Trigonal Nb2TaRu2Co from first principles

This crystal was modelled from Ti2TaRu2Co (P-3m1; itself made from TiRu by substitution) by replacing Ti by Nb.

How was it computed?
We optimised the atoms and lattice with plane-wave PBEsol in VASP, keeping the symmetry. We then ran the hybrid HSE06 (VASP) on the result.

Computing times, on virtual CPUs of a shared Intel Xeon server
Method | k-points | One run
PBEsol (VASP) | 9×9×7 | not given
TASK (VASP) | 9×9×7 | not given
r2SCAN (Quantum ESPRESSO) | 9×9×7 | 8.5 min on 16 CPUs
HSE06 (VASP) | 8×8×6 | not given
PBEsol+DMFT (w2dynamics) | 12×12×8 | not given
One run is the wall time to compute the 6-atom cell from scratch, at fixed geometry with those k-points, plus any analysis of its bands, orbitals and charges, which differs between methods. HSE06 (VASP) takes its exact exchange from every second k-point along each axis. DMFT's k-points and times are for primitive cells, which can have fewer atoms, and one run covers its bands and all the iterations of its loop.

A machine-learned potential finds that this structure, once disturbed, distorts and gains at least 36 meV per atom. The anisotropy is the energy with the spins across an axis, as a mean over such directions, less that with them along it. Here that axis is the crystal's main axis of symmetry. It is the spin-orbit part alone, with no dipolar or shape energy, for a perfectly ordered crystal at 0 K, from the magnetic force theorem on a finer k-mesh than the one listed (in the first method, 17×17×12). In tests on 17 metals, PBEsol gave the measured sign for 16, but came within a factor of two for only 10. HSE06 tends to make a metal's bands too wide and its moments too large, so a GGA is often nearer to measurement. The spins were started parallel, and another order may lie lower.

Where are the atoms?
data_Nb2TaRu2Co
_symmetry_space_group_name_H-M 'P-3m1'
_symmetry_Int_Tables_number 164
_cell_length_a 4.389
_cell_length_b 4.389
_cell_length_c 5.404
_cell_angle_alpha 90
_cell_angle_beta 90
_cell_angle_gamma 120
loop_
_atom_site_label
_atom_site_fract_x
_atom_site_fract_y
_atom_site_fract_z
Nb1 0.3333 0.6667 0.1543
Co1 0 0 0
Ru1 0.6667 0.3333 0.3425
Ta1 0 0 0.5

What does the calculation predict?
Property | PBEsol | HSE06
Formation energy (eV/atom) | −0.149 | n/a
Spin moment per atom (μB) | 0.26 | 0.42
Volume per atom (Å³) | 15.03 | n/a
Magnetocrystalline anisotropy (positive for an easy axis), in meV/atom | −0.040 | n/a

It has no band gap in PBEsol, and the states at the Fermi level are mainly Nb d, Ru d and Co d. It has none in HSE06 either. Dynamical mean-field theory (PBEsol+DMFT in w2dynamics; U = 7.3 eV and J = 0.88 eV on Co d; U = 3 eV and J = 0.48 eV on Nb d; U = 4.7 eV and J = 0.62 eV on Ru d) describes the paramagnet at 600 K. Such results depend on U and J. The paramagnet is a metal whose quasiparticles are damped, so its mass enhancement is rough. It has a mass enhancement of 2.0 and unscreened d moments of up to 1.0 μB.

What is known of its stability?
At 0 K, the machine-learned potential PET-OMat-S finds it unstable, with imaginary vibration at the zone centre (down to 92i cm⁻¹).